Relaxed structures: C6H2F4O2

Hydrostatic pressure was applied to C6H2F4O2. The atoms and the lattice relaxed at each pressure.

C6H2F4O2 (P21/c), relaxed in HSE06+D3 (VASP):
{"group": "P2_1/c", "cell": {"a": 6.67, "b": 4.684, "c": 10.27, "beta": 111.09}, "sites": [["C", "4e", 0.2844, 0.506, 0.4063], ["C", "4e", 0.3516, 0.1863, 0.0162], ["C", "4e", 0.4376, 0.6916, 0.3928], ["F", "4e", 0.2101, 0.13, 0.5344], ["F", "4e", 0.3786, 0.6207, 0.7872], ["H", "4e", 0.0338, 0.6833, 0.2673], ["O", "4e", 0.0782, 0.5007, 0.3168]]}

C6H2F4O2 (P21/c), relaxed in rVV10 (our DFT code):
{"group": "P2_1/c", "cell": {"a": 6.548, "b": 4.695, "c": 9.984, "beta": 108.47}, "sites": [["C", "4e", 0.2822, 0.5048, 0.4094], ["C", "4e", 0.3517, 0.1935, 0.0189], ["C", "4e", 0.4355, 0.6975, 0.3933], ["F", "4e", 0.2094, 0.1152, 0.5402], ["F", "4e", 0.3741, 0.6086, 0.7868], ["H", "4e", 0.0332, 0.6804, 0.2688], ["O", "4e", 0.073, 0.0011, 0.8227]]}

C6H2F4O2 (P21/c), relaxed in r2SCAN+D3(BJ) (our DFT code):
{"group": "P2_1/c", "cell": {"a": 6.534, "b": 4.71, "c": 9.967, "beta": 108.89}, "sites": [["C", "4e", 0.2828, 0.5051, 0.4089], ["C", "4e", 0.3521, 0.1925, 0.0177], ["C", "4e", 0.4354, 0.6968, 0.3939], ["F", "4e", 0.2114, 0.119, 0.5375], ["F", "4e", 0.3742, 0.6121, 0.7889], ["H", "4e", 0.0357, 0.6789, 0.2691], ["O", "4e", 0.0748, 0.5, 0.3221]]}

C6H2F4O2 (P21/c), relaxed in r2SCAN+rVV10 (our DFT code):
{"group": "P2_1/c", "cell": {"a": 6.482, "b": 4.687, "c": 9.826, "beta": 108.2}, "sites": [["C", "4e", 0.2818, 0.5055, 0.4095], ["C", "4e", 0.3516, 0.1947, 0.0184], ["C", "4e", 0.4349, 0.6994, 0.3938], ["F", "4e", 0.2105, 0.1147, 0.539], ["F", "4e", 0.3734, 0.6075, 0.7883], ["H", "4e", 0.0343, 0.6811, 0.2694], ["O", "4e", 0.073, 0.501, 0.323]]}

C6H2F4O2 (P21/c), at 0.5 GPa, relaxed in HSE06+D3 (VASP):
{"group": "P2_1/c", "cell": {"a": 6.554, "b": 4.635, "c": 10.093, "beta": 109.67}, "sites": [["C", "4e", 0.2829, 0.5032, 0.4079], ["C", "4e", 0.3515, 0.1909, 0.0185], ["C", "4e", 0.4363, 0.6934, 0.3923], ["F", "4e", 0.2101, 0.121, 0.5391], ["F", "4e", 0.376, 0.617, 0.7859], ["H", "4e", 0.0315, 0.6781, 0.2681], ["O", "4e", 0.0757, 0.0046, 0.8197]]}

C6H2F4O2 (P21/c), at 0.5 GPa, relaxed in rVV10 (our DFT code):
{"group": "P2_1/c", "cell": {"a": 6.455, "b": 4.659, "c": 9.855, "beta": 107.3}, "sites": [["C", "4e", 0.2809, 0.5026, 0.4108], ["C", "4e", 0.3514, 0.1968, 0.0207], ["C", "4e", 0.4345, 0.6986, 0.3931], ["F", "4e", 0.2089, 0.1088, 0.5441], ["F", "4e", 0.3723, 0.6065, 0.7859], ["H", "4e", 0.0311, 0.676, 0.2696], ["O", "4e", 0.0707, 0.0055, 0.8251]]}

C6H2F4O2 (P21/c), at 0.5 GPa, relaxed in r2SCAN+D3(BJ) (our DFT code):
{"group": "P2_1/c", "cell": {"a": 6.444, "b": 4.669, "c": 9.817, "beta": 107.72}, "sites": [["C", "4e", 0.2816, 0.5021, 0.4101], ["C", "4e", 0.3523, 0.1965, 0.0197], ["C", "4e", 0.4341, 0.6978, 0.3932], ["F", "4e", 0.2118, 0.1116, 0.5418], ["F", "4e", 0.3716, 0.6101, 0.7873], ["H", "4e", 0.0335, 0.6734, 0.2695], ["O", "4e", 0.0728, 0.0056, 0.8241]]}

C6H2F4O2 (P21/c), at 0.5 GPa, relaxed in r2SCAN+rVV10 (our DFT code):
{"group": "P2_1/c", "cell": {"a": 6.391, "b": 4.648, "c": 9.702, "beta": 106.98}, "sites": [["C", "4e", 0.2805, 0.5023, 0.411], ["C", "4e", 0.3518, 0.1984, 0.0207], ["C", "4e", 0.4335, 0.6999, 0.3933], ["F", "4e", 0.2109, 0.1077, 0.5439], ["F", "4e", 0.3706, 0.6063, 0.787], ["H", "4e", 0.0321, 0.6745, 0.2701], ["O", "4e", 0.0708, 0.0051, 0.8257]]}

C6H2F4O2 (P21/c), at 1 GPa, relaxed in HSE06+D3 (VASP):
{"group": "P2_1/c", "cell": {"a": 6.476, "b": 4.601, "c": 9.973, "beta": 108.73}, "sites": [["C", "4e", 0.2819, 0.5017, 0.4088], ["C", "4e", 0.3511, 0.1937, 0.0198], ["C", "4e", 0.4357, 0.6947, 0.3919], ["F", "4e", 0.2095, 0.1157, 0.5422], ["F", "4e", 0.3748, 0.6144, 0.7849], ["H", "4e", 0.0301, 0.6759, 0.2684], ["O", "4e", 0.0739, 0.0071, 0.8212]]}

C6H2F4O2 (P21/c), at 1 GPa, relaxed in rVV10 (our DFT code):
{"group": "P2_1/c", "cell": {"a": 6.377, "b": 4.623, "c": 9.759, "beta": 106.31}, "sites": [["C", "4e", 0.2796, 0.5003, 0.412], ["C", "4e", 0.3512, 0.2, 0.0223], ["C", "4e", 0.4336, 0.6996, 0.3929], ["F", "4e", 0.2086, 0.1026, 0.5476], ["F", "4e", 0.3705, 0.6043, 0.7853], ["H", "4e", 0.0291, 0.6714, 0.2703], ["O", "4e", 0.0686, 0.0101, 0.8271]]}

C6H2F4O2 (P21/c), at 1 GPa, relaxed in r2SCAN+D3(BJ) (our DFT code):
{"group": "P2_1/c", "cell": {"a": 6.353, "b": 4.62, "c": 9.734, "beta": 106.53}, "sites": [["C", "4e", 0.2804, 0.0016, 0.9115], ["C", "4e", 0.3522, 0.2001, 0.0218], ["C", "4e", 0.433, 0.698, 0.3928], ["F", "4e", 0.2117, 0.1048, 0.5465], ["F", "4e", 0.3696, 0.6096, 0.7861], ["H", "4e", 0.0315, 0.6663, 0.2704], ["O", "4e", 0.0707, 0.0126, 0.8268]]}

C6H2F4O2 (P21/c), at 1 GPa, relaxed in r2SCAN+rVV10 (our DFT code):
{"group": "P2_1/c", "cell": {"a": 6.291, "b": 4.602, "c": 9.629, "beta": 105.54}, "sites": [["C", "4e", 0.2794, 0.0037, 0.9128], ["C", "4e", 0.3525, 0.203, 0.0233], ["C", "4e", 0.4318, 0.6988, 0.3927], ["F", "4e", 0.2123, 0.0991, 0.5497], ["F", "4e", 0.3673, 0.6078, 0.7858], ["H", "4e", 0.0299, 0.6617, 0.2712], ["O", "4e", 0.069, 0.0168, 0.829]]}

C6H2F4O2 (P21/c), at 1.5 GPa, relaxed in HSE06+D3 (VASP):
{"group": "P2_1/c", "cell": {"a": 6.417, "b": 4.558, "c": 9.9, "beta": 108.02}, "sites": [["C", "4e", 0.281, 0.0002, 0.9097], ["C", "4e", 0.3509, 0.1963, 0.0214], ["C", "4e", 0.435, 0.6954, 0.3915], ["F", "4e", 0.2094, 0.1108, 0.5455], ["F", "4e", 0.3733, 0.6132, 0.7838], ["H", "4e", 0.0287, 0.6727, 0.2687], ["O", "4e", 0.0723, 0.0107, 0.8229]]}

C6H2F4O2 (P21/c), at 1.5 GPa, relaxed in rVV10 (our DFT code):
{"group": "P2_1/c", "cell": {"a": 6.3, "b": 4.594, "c": 9.694, "beta": 105.34}, "sites": [["C", "4e", 0.2786, 0.0021, 0.913], ["C", "4e", 0.3507, 0.2024, 0.0236], ["C", "4e", 0.433, 0.6997, 0.3927], ["F", "4e", 0.2079, 0.0979, 0.5506], ["F", "4e", 0.3694, 0.6037, 0.7849], ["H", "4e", 0.0277, 0.6665, 0.2708], ["O", "4e", 0.0668, 0.0147, 0.8289]]}

C6H2F4O2 (P21/c), at 1.5 GPa, relaxed in r2SCAN+D3(BJ) (our DFT code):
{"group": "P2_1/c", "cell": {"a": 6.274, "b": 4.567, "c": 9.695, "beta": 105.5}, "sites": [["C", "4e", 0.2794, 0.0057, 0.9129], ["C", "4e", 0.3521, 0.2036, 0.024], ["C", "4e", 0.432, 0.6975, 0.3923], ["F", "4e", 0.2119, 0.0981, 0.5512], ["F", "4e", 0.3677, 0.6099, 0.7851], ["H", "4e", 0.0297, 0.658, 0.2712], ["O", "4e", 0.069, 0.0205, 0.8294]]}

C6H2F4O2 (P21/c), at 1.5 GPa, relaxed in r2SCAN+rVV10 (our DFT code):
{"group": "P2_1/c", "cell": {"a": 6.185, "b": 4.523, "c": 9.67, "beta": 104.17}, "sites": [["C", "4e", 0.2784, 0.0112, 0.9147], ["C", "4e", 0.3523, 0.2078, 0.0262], ["C", "4e", 0.4309, 0.6965, 0.392], ["F", "4e", 0.2125, 0.0902, 0.5563], ["F", "4e", 0.3654, 0.6112, 0.7847], ["H", "4e", 0.0282, 0.6461, 0.2725], ["O", "4e", 0.0674, 0.0311, 0.8327]]}
